Relaxed structures: LiCuHf2Se5

Sheets with different numbers of (010) layers were taken from layered LiCuHf2Se5, stacked as in the bulk. Each sheet stands free in vacuum, and its atoms and in-plane lattice relaxed.

LiCuHf2Se5 (Cmcm), relaxed in PBE+D3(BJ) (VASP):
{"group": "Cmcm", "cell": {"a": 3.707, "b": 12.74, "c": 16.149}, "sites": [["Cu", "4c", 0, 0.3052, 0.25], ["Hf", "8f", 0, 0.2207, 0.6007], ["Li", "4c", 0, 0.001, 0.75], ["Se", "4c", 0, 0.32, 0.75], ["Se", "8f", 0, 0.1424, 0.0535], ["Se", "8f", 0, 0.4241, 0.1345]]}

A sheet of LiCuHf2Se5 (Cmcm), 1 layer, relaxed in PBE+D3(BJ) (VASP):
18
Lattice="3.7305 0 0 0 16.1471 0 0 0 19.0189" pbc="T T F"
Li 0 12.11 6.818
Se 1.865 10.224 7.249
Se 1.865 13.996 7.249
Se 0 0.879 8.148
Se 0 7.194 8.148
Se 1.865 4.037 8.676
Cu 1.865 12.11 8.79
Hf 0 9.708 9.15
Hf 0 14.513 9.15
Hf 1.865 1.634 9.869
Hf 1.865 6.439 9.869
Cu 0 4.037 10.229
Se 0 12.11 10.343
Se 1.865 8.953 10.87
Se 1.865 15.268 10.87
Se 0 2.151 11.77
Se 0 5.923 11.77
Li 1.865 4.037 12.201

A sheet of LiCuHf2Se5 (Cmcm), 2 layers, relaxed in PBE+D3(BJ) (VASP):
36
Lattice="3.7191 0 0 0 16.1516 0 0 0 25.921" pbc="T T F"
Li 0 12.114 7.086
Se 1.86 10.252 7.525
Se 1.86 13.976 7.525
Se 0 0.881 8.387
Se 0 7.195 8.387
Se 1.86 4.038 8.912
Cu 1.86 12.114 9.089
Hf 0 9.655 9.403
Hf 0 14.573 9.403
Hf 1.86 1.678 10.132
Hf 1.86 6.397 10.132
Cu 0 4.038 10.502
Se 0 12.114 10.647
Se 1.86 8.937 11.124
Se 1.86 15.291 11.124
Se 0 2.148 11.997
Se 0 5.928 11.997
Li 1.86 4.038 12.901
Li 1.86 12.114 13.02
Se 0 10.224 13.924
Se 0 14.003 13.924
Se 1.86 0.861 14.797
Se 1.86 7.215 14.797
Se 0 4.038 15.274
Cu 0 12.114 15.419
Hf 1.86 9.754 15.789
Hf 1.86 14.473 15.789
Hf 0 1.579 16.518
Hf 0 6.497 16.518
Cu 1.86 4.038 16.832
Se 1.86 12.114 17.009
Se 0 8.956 17.534
Se 0 15.271 17.534
Se 1.86 2.176 18.396
Se 1.86 5.9 18.396
Li 0 4.038 18.835
